Relaxed structures: TaP

In TaP, one Ta atom in 18 was replaced by Sc or Hf. All runs used one cell of 36 atoms, in which the atoms and the lattice relaxed.

TaP (I41md), relaxed in N12 (VASP) (doubtful: the k-mesh, or the interpolation on it, may be too coarse):
{"group": "I4_1md", "cell": {"a": 3.279, "c": 11.217}, "sites": [["P", "4a", 0, 0, 0.417], ["Ta", "4a", 0, 0, 0.9998]]}

Sc substituting for Ta in TaP (I41md), 1 in 18, relaxed in r2SCAN (our DFT code):
{"group": "Imm2", "cell": {"a": 9.982, "b": 10.013, "c": 11.426}, "sites": [["P", "2a", 0, 0, 0.833], ["P", "2b", 0, 0.5, 0.5837], ["P", "4c", 0.1649, 0.5, 0.332], ["P", "4c", 0.1675, 0, 0.0827], ["P", "4d", 0, 0.1669, 0.5829], ["P", "4d", 0, 0.3307, 0.8334], ["P", "8e", 0.1675, 0.1653, 0.3336], ["P", "8e", 0.1698, 0.3306, 0.0842], ["Sc", "2b", 0, 0.5, 0.001], ["Ta", "2a", 0, 0, 0.2492], ["Ta", "4c", 0.167, 0, 0.5005], ["Ta", "4c", 0.1676, 0.5, 0.7488], ["Ta", "4d", 0, 0.1655, 0.9999], ["Ta", "4d", 0, 0.3309, 0.2505], ["Ta", "8e", 0.1658, 0.3338, 0.4996], ["Ta", "8e", 0.1661, 0.1672, 0.7499]]}

Sc substituting for Ta in TaP (I41md), 1 in 18, relaxed in PBEsol (our DFT code):
{"group": "Imm2", "cell": {"a": 9.934, "b": 9.971, "c": 11.302}, "sites": [["P", "2a", 0, 0, 0.8328], ["P", "2b", 0, 0.5, 0.5833], ["P", "4c", 0.165, 0.5, 0.3317], ["P", "4c", 0.1675, 0, 0.0825], ["P", "4d", 0, 0.167, 0.5827], ["P", "4d", 0, 0.3314, 0.8335], ["P", "8e", 0.1676, 0.1653, 0.3334], ["P", "8e", 0.1692, 0.3309, 0.0837], ["Sc", "2b", 0, 0.5, 0.0016], ["Ta", "2a", 0, 0, 0.2496], ["Ta", "4c", 0.1669, 0, 0.5008], ["Ta", "4c", 0.1673, 0.5, 0.7491], ["Ta", "4d", 0, 0.1656, 0.0001], ["Ta", "4d", 0, 0.331, 0.2507], ["Ta", "8e", 0.1659, 0.3338, 0.4998], ["Ta", "8e", 0.1661, 0.1672, 0.7502]]}

Sc substituting for Ta in TaP (I41md), 1 in 18, relaxed in N12 (VASP):
{"group": "Imm2", "cell": {"a": 9.856, "b": 9.889, "c": 11.188}, "sites": [["P", "2a", 0, 0, 0.8328], ["P", "2b", 0, 0.5, 0.5832], ["P", "4c", 0.1652, 0.5, 0.3316], ["P", "4c", 0.1674, 0, 0.0826], ["P", "4d", 0, 0.167, 0.5826], ["P", "4d", 0, 0.3317, 0.8337], ["P", "8e", 0.1676, 0.1655, 0.3333], ["P", "8e", 0.1688, 0.3312, 0.0834], ["Sc", "2b", 0, 0.5, 0.0015], ["Ta", "2a", 0, 0, 0.2498], ["Ta", "4c", 0.167, 0, 0.5008], ["Ta", "4c", 0.1671, 0.5, 0.7494], ["Ta", "4d", 0, 0.1659, 0.0002], ["Ta", "4d", 0, 0.3313, 0.2506], ["Ta", "8e", 0.166, 0.3338, 0.4998], ["Ta", "8e", 0.1661, 0.1672, 0.7503]]}

Sc substituting for Ta in TaP (I41md), 1 in 18, relaxed in r2SCAN+SOC (our DFT code):
{"group": "Imm2", "cell": {"a": 9.985, "b": 10.004, "c": 11.423}, "sites": [["P", "2a", 0, 0, 0.833], ["P", "2b", 0, 0.5, 0.5836], ["P", "4c", 0.165, 0.5, 0.332], ["P", "4c", 0.1674, 0, 0.0828], ["P", "4d", 0, 0.1668, 0.5829], ["P", "4d", 0, 0.3308, 0.8332], ["P", "8e", 0.1675, 0.1654, 0.3336], ["P", "8e", 0.1696, 0.3306, 0.0842], ["Sc", "2b", 0, 0.5, 0.0011], ["Ta", "2a", 0, 0, 0.2492], ["Ta", "4c", 0.167, 0, 0.5006], ["Ta", "4c", 0.1675, 0.5, 0.7487], ["Ta", "4d", 0, 0.1654, 0], ["Ta", "4d", 0, 0.3309, 0.2504], ["Ta", "8e", 0.1659, 0.3339, 0.4997], ["Ta", "8e", 0.166, 0.1671, 0.7497]]}

Hf substituting for Ta in TaP (I41md), 1 in 18, relaxed in r2SCAN (our DFT code):
{"group": "Imm2", "cell": {"a": 9.974, "b": 9.999, "c": 11.443}, "sites": [["Hf", "2b", 0, 0.5, 0.0006], ["P", "2a", 0, 0, 0.8331], ["P", "2b", 0, 0.5, 0.5836], ["P", "4c", 0.166, 0.5, 0.3327], ["P", "4c", 0.1672, 0, 0.0831], ["P", "4d", 0, 0.1668, 0.5829], ["P", "4d", 0, 0.3311, 0.8321], ["P", "8e", 0.1671, 0.1662, 0.3335], ["P", "8e", 0.1689, 0.3305, 0.0841], ["Ta", "2a", 0, 0, 0.2499], ["Ta", "4c", 0.167, 0, 0.5002], ["Ta", "4c", 0.1672, 0.5, 0.7494], ["Ta", "4d", 0, 0.1657, 0.9998], ["Ta", "4d", 0, 0.3323, 0.2505], ["Ta", "8e", 0.1659, 0.334, 0.4998], ["Ta", "8e", 0.1663, 0.1666, 0.7498]]}

Hf substituting for Ta in TaP (I41md), 1 in 18, relaxed in PBEsol (our DFT code):
{"group": "Imm2", "cell": {"a": 9.931, "b": 9.957, "c": 11.321}, "sites": [["Hf", "2b", 0, 0.5, 0.001], ["P", "2a", 0, 0, 0.8328], ["P", "2b", 0, 0.5, 0.5832], ["P", "4c", 0.1659, 0.5, 0.3323], ["P", "4c", 0.1672, 0, 0.0828], ["P", "4d", 0, 0.1668, 0.5827], ["P", "4d", 0, 0.3314, 0.832], ["P", "8e", 0.1672, 0.1661, 0.3334], ["P", "8e", 0.1687, 0.3306, 0.0838], ["Ta", "2a", 0, 0, 0.2501], ["Ta", "4c", 0.1669, 0.5, 0.7495], ["Ta", "4c", 0.167, 0, 0.5006], ["Ta", "4d", 0, 0.1658, 0], ["Ta", "4d", 0, 0.3321, 0.2507], ["Ta", "8e", 0.1659, 0.334, 0.5], ["Ta", "8e", 0.1664, 0.1667, 0.7501]]}

Hf substituting for Ta in TaP (I41md), 1 in 18, relaxed in N12 (VASP):
{"group": "Imm2", "cell": {"a": 9.853, "b": 9.878, "c": 11.211}, "sites": [["Hf", "2b", 0, 0.5, 0.001], ["P", "2a", 0, 0, 0.8328], ["P", "2b", 0, 0.5, 0.5831], ["P", "4c", 0.166, 0.5, 0.3322], ["P", "4c", 0.1671, 0, 0.0828], ["P", "4d", 0, 0.1668, 0.5827], ["P", "4d", 0, 0.3316, 0.832], ["P", "8e", 0.1672, 0.1661, 0.3334], ["P", "8e", 0.1685, 0.3308, 0.0837], ["Ta", "2a", 0, 0, 0.2502], ["Ta", "4c", 0.1669, 0.5, 0.7496], ["Ta", "4c", 0.167, 0, 0.5007], ["Ta", "4d", 0, 0.166, 0.0001], ["Ta", "4d", 0, 0.3322, 0.2507], ["Ta", "8e", 0.166, 0.3339, 0.5], ["Ta", "8e", 0.1664, 0.1667, 0.7501]]}

Hf substituting for Ta in TaP (I41md), 1 in 18, relaxed in r2SCAN+SOC (our DFT code):
{"group": "Imm2", "cell": {"a": 9.97, "b": 9.988, "c": 11.452}, "sites": [["Hf", "2b", 0, 0.5, 0.0006], ["P", "2a", 0, 0, 0.833], ["P", "2b", 0, 0.5, 0.5836], ["P", "4c", 0.166, 0.5, 0.3326], ["P", "4c", 0.1672, 0, 0.0832], ["P", "4d", 0, 0.1667, 0.5829], ["P", "4d", 0, 0.3312, 0.8322], ["P", "8e", 0.1671, 0.1661, 0.3336], ["P", "8e", 0.1689, 0.3306, 0.0842], ["Ta", "2a", 0, 0, 0.2498], ["Ta", "4c", 0.167, 0, 0.5002], ["Ta", "4c", 0.1671, 0.5, 0.7493], ["Ta", "4d", 0, 0.1657, 0.9998], ["Ta", "4d", 0, 0.3323, 0.2505], ["Ta", "8e", 0.1659, 0.334, 0.4998], ["Ta", "8e", 0.1663, 0.1667, 0.7497]]}
